Relaxed structures: CoPtNi2Si4

A uniaxial stress strained CoPtNi2Si4 along [100]. Positive strain is tensile. Indices refer to the conventional cell of the ordered crystal (Pm). The atoms and the rest of the lattice relaxed, so that the only stress is the imposed one.

CoPtNi2Si4 (Pm), -0.8% uniaxial strain along [100], relaxed in PBE (Quantum ESPRESSO):
{"group": "Pm", "cell": {"a": 5.194, "b": 3.402, "c": 5.824, "beta": 90.16}, "sites": [["Co", "1b", 0.495, 0.5, 0.3028], ["Ni", "1a", 0.0031, 0, 0.8124], ["Ni", "1b", 0.9882, 0.5, 0.1927], ["Pt", "1a", 0.5034, 0, 0.6907], ["Si", "1a", 0.185, 0, 0.3984], ["Si", "1a", 0.6793, 0, 0.0948], ["Si", "1b", 0.315, 0.5, 0.9384], ["Si", "1b", 0.831, 0.5, 0.5699]]}

CoPtNi2Si4 (Pm), +0.8% uniaxial strain along [100], relaxed in PBE (Quantum ESPRESSO):
{"group": "Pm", "cell": {"a": 5.278, "b": 3.359, "c": 5.829, "beta": 90.13}, "sites": [["Co", "1b", 0.496, 0.5, 0.303], ["Ni", "1a", 0.0026, 0, 0.8125], ["Ni", "1b", 0.9886, 0.5, 0.1916], ["Pt", "1a", 0.5031, 0, 0.6905], ["Si", "1a", 0.1852, 0, 0.4014], ["Si", "1a", 0.6797, 0, 0.0923], ["Si", "1b", 0.3146, 0.5, 0.9407], ["Si", "1b", 0.8301, 0.5, 0.568]]}

CoPtNi2Si4 (Pm), +1.6% uniaxial strain along [100], relaxed in PBE (Quantum ESPRESSO):
{"group": "Pm", "cell": {"a": 5.32, "b": 3.337, "c": 5.832, "beta": 90.12}, "sites": [["Co", "1b", 0.4965, 0.5, 0.303], ["Ni", "1a", 0.0023, 0, 0.8126], ["Ni", "1b", 0.9889, 0.5, 0.1911], ["Pt", "1a", 0.503, 0, 0.6904], ["Si", "1a", 0.1854, 0, 0.4028], ["Si", "1a", 0.6799, 0, 0.0911], ["Si", "1b", 0.3143, 0.5, 0.9419], ["Si", "1b", 0.8296, 0.5, 0.5671]]}

CoPtNi2Si4 (Pm), +1.6% uniaxial strain along [100], other dimensions held, relaxed in PBE (Quantum ESPRESSO):
{"group": "Pm", "cell": {"a": 5.32, "b": 3.382, "c": 5.825, "beta": 90.15}, "sites": [["Co", "1b", 0.4967, 0.5, 0.3027], ["Ni", "1a", 0.0021, 0, 0.8122], ["Ni", "1b", 0.9894, 0.5, 0.1918], ["Pt", "1a", 0.5027, 0, 0.6905], ["Si", "1a", 0.1856, 0, 0.4012], ["Si", "1a", 0.68, 0, 0.0928], ["Si", "1b", 0.3148, 0.5, 0.9401], ["Si", "1b", 0.8288, 0.5, 0.5687]]}
